Hf5ZrN6 (P4/mmm)

Hf5ZrN6 was derived from Hf5TiN6 (P4/mmm; itself made from HfN by substitution) by replacing Ti by Zr.

Structure relaxed by PBEsol in the program VASP. Relaxed separately: the machine-learned potential MACE-MPA-0.

Computing times, on virtual CPUs of a shared server
Method | k-points | One run
PBEsol (VASP) | 10×10×2 | 2.9 min on 1 CPU
SCAN (VASP) | 10×10×2 | 4.5 min on 2 CPUs
MACE-MPA-0 | n/a | under 1 s on 1 CPU
One run is the wall time to compute the 12-atom cell from scratch, at fixed geometry with those k-points, plus any analysis of its bands, orbitals and charges, which differs between methods.

The density of states is a broadened average over interpolated bands, and can be 20% or more from the value at the Fermi level itself.

Property | PBEsol | MACE-MPA-0
Formation energy (eV/atom) | −1.977 | −1.804
Volume per atom (Å³) | 11.40 | 11.75
Bulk modulus (GPa) | n/a | 277
Density of states within 0.4 eV of E_F (states/eV per atom) | 0.30 | n/a

It has no band gap in PBEsol, and the states at the Fermi level are mainly Hf d.

At 0 K, MACE-MPA-0 finds no imaginary vibration in a supercell of 48 atoms.

Tetragonal, P4/mmm (No. 123), with a = 3.178 Å, c = 13.542 Å
N 2g (0, 0, 0.1691), 1c (1/2, 1/2, 0), 2h (1/2, 1/2, 0.3331), 1b (0, 0, 1/2)
Zr 1a (0, 0, 0)
Hf 2g (0, 0, 0.3343), 2h (1/2, 1/2, 0.1663), 1d (1/2, 1/2, 1/2)